Crystal record: YCuSe2 (P21/c)

The starting structure is that of LaCuS2 (P2_1/c), with S replaced by Se and La replaced by Y.

Method
Structure relaxed by PBEsol in the program GPAW. Also run on that structure: BLYP (VASP). Relaxed separately: the machine-learned potential PET-OMat-S+D3(BJ).

Computing times, on virtual CPUs of a shared server
Method | k-points | One run
PBEsol (GPAW) | 4×3×4 | 4.4 min on 6 CPUs
BLYP (VASP) | 4×3×4 | not given
PET-OMat-S+D3(BJ) | n/a | under 1 s on 1 CPU
One run is the wall time to compute the 16-atom cell from scratch, at fixed geometry with those k-points, plus any analysis of its bands, orbitals and charges, which differs between methods.

Structure
The crystal is monoclinic (P21/c). Its primitive cell in fractional coordinates:
a, b, c = 6.472, 7.225, 6.977 Å; α, β, γ = 90°, 95.82°, 90°
Cu 0.57 0.3392 0.0447
Cu 0.43 0.6608 0.9553
Cu 0.43 0.8392 0.4553
Cu 0.57 0.1608 0.5447
Se 0.9279 0.2773 0.0025
Se 0.0721 0.7773 0.4975
Se 0.0721 0.7227 0.9975
Se 0.9279 0.2227 0.5025
Se 0.6054 0.8913 0.7819
Se 0.6054 0.6087 0.2819
Se 0.3946 0.1087 0.2181
Se 0.3946 0.3913 0.7181
Y 0.196 0.0419 0.8007
Y 0.804 0.5419 0.6993
Y 0.804 0.9581 0.1993
Y 0.196 0.4581 0.3007

Stability
At 0 K, PET-OMat-S+D3(BJ) finds no imaginary vibration in a supercell of 64 atoms.

Properties
Property | PBEsol | PET-OMat-S+D3(BJ) | BLYP
Band gap (eV) | 0.83 | n/a | 0.95
Formation energy (eV/atom) | −1.258 | −1.252 | n/a
Volume per atom (Å³) | 20.28 | 20.22 | n/a
Bulk modulus (GPa) | n/a | 72 | n/a
Harmonic-mean electron mass (m_e) | 0.219 | n/a | 0.261
Harmonic-mean hole mass (m_e) | 0.29 | n/a | 0.32

In PBEsol the gap is direct; the valence edge is mainly Se p and Cu d.